Relaxed structures: Ga3As2Sb

In Ga3As2Sb, every Ga atom was replaced by Al or In. Each began in the structure of Ga3As2Sb, and the atoms and the lattice relaxed within its symmetry.

Al3As2Sb (Cm), held on the lattice of Ga3As2Sb, relaxed in PBE (VASP):
{"group": "Cm", "cell": {"a": 21.692, "b": 4.183, "c": 7.238, "beta": 109.43}, "sites": [["Al", "2a", 0.1637, 0.5, 0.9819], ["Al", "2a", 0.1698, 0, 0.5213], ["Al", "2a", 0.3347, 0, 0.0014], ["Al", "2a", 0.3388, 0.5, 0.5045], ["Al", "2a", 0.4948, 0, 0.5068], ["Al", "2a", 0.4984, 0.5, 0.9851], ["As", "2a", 0.0399, 0.5, 0.87], ["As", "2a", 0.2103, 0, 0.883], ["As", "2a", 0.3743, 0, 0.374], ["As", "2a", 0.3752, 0.5, 0.8746], ["Sb", "2a", 0.0405, 0, 0.375], ["Sb", "2a", 0.2096, 0.5, 0.3725]]}
